Relaxed structures: Ti2N2O

The amount of C in Ti2N2O was varied, by putting it in place of one N atom (site 1 of 2) in cells of 30 and 10 atoms. In each cell the atoms and the lattice relaxed.

C substituting for N (site 1 of 2) in Ti2N2O (Cc), 8.33% C, spin-polarized, relaxed in r2SCAN (VASP):
30
Lattice="-3.0171 0.0195 4.6829 5.7301 -0.0042 4.6365 -4.3946 7.7717 0.0419" pbc="T T T"
O -3.695 5.666 1.108
N -2.054 3.099 1.187
N -0.736 0.278 1.251
Ti -2.328 6.58 2.064
Ti -0.986 3.954 2.713
Ti -5.312 6.583 2.686
O -0.833 2.076 3.45
N 0.787 4.689 3.456
N -3.582 7.287 3.541
O -0.852 7.312 3.474
N 2.121 2.328 3.573
N -2.297 4.926 3.606
Ti 0.581 6.386 4.342
Ti 0.58 1.22 4.372
Ti -3.773 3.81 4.396
Ti -2.367 6.422 4.941
Ti -2.419 1.195 4.985
Ti 1.964 3.777 4.968
N -0.684 0.535 5.835
O 2.041 0.505 5.754
O -2.313 3.031 5.766
N -0.673 5.68 5.828
N 0.619 2.899 5.92
C -3.733 5.469 6
Ti 3.454 1.355 6.671
Ti -0.96 3.981 6.69
Ti 0.438 1.449 7.307
N 2.187 2.1 8.148
O 0.514 4.72 8.139
N -0.914 7.495 8.25

C substituting for N (site 1 of 2) in Ti2N2O (Cc), 8.33% C, spin-polarized, relaxed in PBEsol (VASP):
30
Lattice="-2.9953 0.0203 4.6593 5.6894 -0.0015 4.6136 -4.3617 7.7444 0.0439" pbc="T T T"
O -3.651 5.648 1.093
N -0.731 0.27 1.243
N -2.041 3.094 1.185
Ti -2.3 6.549 2.058
Ti -0.998 3.928 2.714
Ti -5.271 6.559 2.668
O -0.817 2.062 3.426
N 0.776 4.673 3.438
N -3.551 7.262 3.517
O -0.837 7.298 3.456
N 2.102 2.333 3.564
N -2.29 4.922 3.591
Ti 0.571 6.372 4.321
Ti 0.575 1.212 4.356
Ti -3.757 3.796 4.386
Ti 1.939 3.771 4.943
Ti -2.353 6.4 4.915
Ti -2.404 1.189 4.955
O 2.031 0.505 5.719
O -2.285 3.01 5.727
N -0.674 0.533 5.806
N -0.655 5.663 5.791
N 0.611 2.889 5.898
C -3.667 5.432 6.007
Ti 3.423 1.349 6.641
Ti -0.972 3.983 6.66
Ti 0.423 1.455 7.266
N 2.176 2.103 8.104
O 0.514 4.707 8.093
N -0.902 7.48 8.21

C substituting for N (site 1 of 2) in Ti2N2O (Cc), 25% C, spin-polarized, relaxed in r2SCAN (VASP):
10
Lattice="-4.3509 -2.582 0.078 -4.3963 2.6583 0.1211 -1.2976 2.5926 -4.6422" pbc="T T T"
Ti -4.986 1.228 -4.328
O -4.938 3.078 -3.536
N -7.711 3.183 -3.323
C -6.377 0.311 -3.234
Ti -8.018 1.452 -2.455
Ti -2.338 1.41 -1.893
N -4.913 -0.452 -1.115
O -6.567 2.163 -1.035
N -3.666 2.388 -1.008
Ti -5.107 1.24 -0.169

C substituting for N (site 1 of 2) in Ti2N2O (Cc), 25% C, spin-polarized, relaxed in PBEsol (VASP):
10
Lattice="-4.3206 -2.5818 0.0788 -4.3569 2.6435 0.1253 -1.2796 2.5798 -4.609" pbc="T T T"
Ti -4.949 1.21 -4.3
O -4.872 3.048 -3.523
N -7.632 3.161 -3.298
C -6.299 0.28 -3.183
Ti -7.958 1.436 -2.432
Ti -2.332 1.395 -1.867
N -4.878 -0.451 -1.118
O -6.507 2.143 -1.028
N -3.644 2.391 -0.998
Ti -5.071 1.235 -0.153
